Relaxed structures: CdSe

In CdSe, every Cd atom was replaced by Mg or Hg. Each began in the structure of CdSe, and the atoms and the lattice relaxed within its symmetry.

CdSe (R3m), relaxed in optB88-vdW (VASP):
{"group": "R3m", "cell": {"a": 4.371, "c": 32.17}, "sites": [["Cd", "3a", 0, 0, 0], ["Cd", "3a", 0, 0, 0.2222], ["Cd", "3a", 0, 0, 0.4445], ["Se", "3a", 0, 0, 0.0834], ["Se", "3a", 0, 0, 0.3055], ["Se", "3a", 0, 0, 0.5279]]}

CdSe (R3m), relaxed in r2SCAN+rVV10 (VASP):
{"group": "R3m", "cell": {"a": 4.322, "c": 31.752}, "sites": [["Cd", "3a", 0, 0, 0], ["Cd", "3a", 0, 0, 0.2222], ["Cd", "3a", 0, 0, 0.4444], ["Se", "3a", 0, 0, 0.0834], ["Se", "3a", 0, 0, 0.3056], ["Se", "3a", 0, 0, 0.5279]]}

CdSe (R3m), relaxed in SCAN+rVV10 (VASP):
{"group": "R3m", "cell": {"a": 4.315, "c": 31.706}, "sites": [["Cd", "3a", 0, 0, 0.0002], ["Cd", "3a", 0, 0, 0.2222], ["Cd", "3a", 0, 0, 0.4442], ["Se", "3a", 0, 0, 0.0834], ["Se", "3a", 0, 0, 0.3057], ["Se", "3a", 0, 0, 0.5278]]}

CdSe (R3m), relaxed in rev-vdW-DF2 (CP2K):
{"group": "R3m", "cell": {"a": 4.375, "c": 32.19}, "sites": [["Cd", "3a", 0, 0, 0], ["Cd", "3a", 0, 0, 0.2222], ["Cd", "3a", 0, 0, 0.4445], ["Se", "3a", 0, 0, 0.0834], ["Se", "3a", 0, 0, 0.3055], ["Se", "3a", 0, 0, 0.5279]]}

MgSe (R3m), relaxed in optB88-vdW (VASP):
{"group": "R3m", "cell": {"a": 4.226, "c": 30.874}, "sites": [["Mg", "3a", 0, 0, 0.2218], ["Mg", "3a", 0, 0, 0.4443], ["Mg", "3a", 0, 0, 0], ["Se", "3a", 0, 0, 0.0837], ["Se", "3a", 0, 0, 0.3057], ["Se", "3a", 0, 0, 0.528]]}

MgSe (R3m), relaxed in r2SCAN+rVV10 (VASP):
{"group": "R3m", "cell": {"a": 4.198, "c": 30.623}, "sites": [["Mg", "3a", 0, 0, 0.2218], ["Mg", "3a", 0, 0, 0.4442], ["Mg", "3a", 0, 0, 0.9999], ["Se", "3a", 0, 0, 0.0837], ["Se", "3a", 0, 0, 0.3057], ["Se", "3a", 0, 0, 0.5281]]}

MgSe (R3m), relaxed in SCAN+rVV10 (VASP):
{"group": "R3m", "cell": {"a": 4.196, "c": 30.583}, "sites": [["Mg", "3a", 0, 0, 0.2217], ["Mg", "3a", 0, 0, 0.4442], ["Mg", "3a", 0, 0, 0.9999], ["Se", "3a", 0, 0, 0.0838], ["Se", "3a", 0, 0, 0.3057], ["Se", "3a", 0, 0, 0.5281]]}

MgSe (R3m), relaxed in HSE06 (our DFT code):
{"group": "R3m", "cell": {"a": 4.222, "c": 30.761}, "sites": [["Mg", "3a", 0, 0, 0.0001], ["Mg", "3a", 0, 0, 0.5558], ["Mg", "3a", 0, 0, 0.7783], ["Se", "3a", 0, 0, 0.4719], ["Se", "3a", 0, 0, 0.6942], ["Se", "3a", 0, 0, 0.9162]]}

HgSe (R3m), relaxed in optB88-vdW (VASP):
{"group": "R3m", "cell": {"a": 4.421, "c": 32.575}, "sites": [["Hg", "3a", 0, 0, 0.2223], ["Hg", "3a", 0, 0, 0.4445], ["Hg", "3a", 0, 0, 0.9999], ["Se", "3a", 0, 0, 0.0833], ["Se", "3a", 0, 0, 0.3055], ["Se", "3a", 0, 0, 0.5279]]}

HgSe (R3m), relaxed in r2SCAN+rVV10 (VASP):
{"group": "R3m", "cell": {"a": 4.357, "c": 32.058}, "sites": [["Hg", "3a", 0, 0, 0.2223], ["Hg", "3a", 0, 0, 0.4445], ["Hg", "3a", 0, 0, 0.9999], ["Se", "3a", 0, 0, 0.0834], ["Se", "3a", 0, 0, 0.3055], ["Se", "3a", 0, 0, 0.5279]]}

HgSe (R3m), relaxed in SCAN+rVV10 (VASP):
{"group": "R3m", "cell": {"a": 4.334, "c": 31.932}, "sites": [["Hg", "3a", 0, 0, 0.2224], ["Hg", "3a", 0, 0, 0.4446], ["Hg", "3a", 0, 0, 0], ["Se", "3a", 0, 0, 0.0833], ["Se", "3a", 0, 0, 0.3054], ["Se", "3a", 0, 0, 0.5278]]}

HgSe (R3m), relaxed in HSE06 (our DFT code):
{"group": "R3m", "cell": {"a": 4.368, "c": 32.135}, "sites": [["Hg", "3a", 0, 0, 0.0001], ["Hg", "3a", 0, 0, 0.5556], ["Hg", "3a", 0, 0, 0.7778], ["Se", "3a", 0, 0, 0.4721], ["Se", "3a", 0, 0, 0.6944], ["Se", "3a", 0, 0, 0.9166]]}

HgSe (R3m), relaxed in rev-vdW-DF2 (CP2K):
{"group": "R3m", "cell": {"a": 4.426, "c": 32.596}, "sites": [["Hg", "3a", 0, 0, 0.2223], ["Hg", "3a", 0, 0, 0.4445], ["Hg", "3a", 0, 0, 0.9999], ["Se", "3a", 0, 0, 0.0834], ["Se", "3a", 0, 0, 0.3055], ["Se", "3a", 0, 0, 0.5279]]}

HgSe (R3m), held on the lattice of CdSe, relaxed in optB88-vdW (VASP):
{"group": "R3m", "cell": {"a": 4.372, "c": 32.17}, "sites": [["Hg", "3a", 0, 0, 0.2223], ["Hg", "3a", 0, 0, 0.4445], ["Hg", "3a", 0, 0, 0.9999], ["Se", "3a", 0, 0, 0.0833], ["Se", "3a", 0, 0, 0.3055], ["Se", "3a", 0, 0, 0.5279]]}

HgSe (R3m), held on the lattice of CdSe, relaxed in r2SCAN+rVV10 (VASP):
{"group": "R3m", "cell": {"a": 4.322, "c": 31.752}, "sites": [["Hg", "3a", 0, 0, 0.2222], ["Hg", "3a", 0, 0, 0.4445], ["Hg", "3a", 0, 0, 0.9999], ["Se", "3a", 0, 0, 0.0834], ["Se", "3a", 0, 0, 0.3056], ["Se", "3a", 0, 0, 0.528]]}

HgSe (R3m), held on the lattice of CdSe, relaxed in SCAN+rVV10 (VASP):
{"group": "R3m", "cell": {"a": 4.315, "c": 31.709}, "sites": [["Hg", "3a", 0, 0, 0.5557], ["Hg", "3a", 0, 0, 0.7777], ["Hg", "3a", 0, 0, 0], ["Se", "3a", 0, 0, 0.4721], ["Se", "3a", 0, 0, 0.6944], ["Se", "3a", 0, 0, 0.9165]]}

HgSe (R3m), held on the lattice of CdSe, relaxed in HSE06 (our DFT code):
{"group": "R3m", "cell": {"a": 4.346, "c": 31.908}, "sites": [["Hg", "3a", 0, 0, 0.2222], ["Hg", "3a", 0, 0, 0.4444], ["Hg", "3a", 0, 0, 0.9999], ["Se", "3a", 0, 0, 0.0835], ["Se", "3a", 0, 0, 0.3056], ["Se", "3a", 0, 0, 0.528]]}

HgSe (R3m), held on the lattice of CdSe, relaxed in rev-vdW-DF2 (CP2K):
{"group": "R3m", "cell": {"a": 4.375, "c": 32.189}, "sites": [["Hg", "3a", 0, 0, 0.2223], ["Hg", "3a", 0, 0, 0.4445], ["Hg", "3a", 0, 0, 0.9999], ["Se", "3a", 0, 0, 0.0834], ["Se", "3a", 0, 0, 0.3055], ["Se", "3a", 0, 0, 0.5279]]}
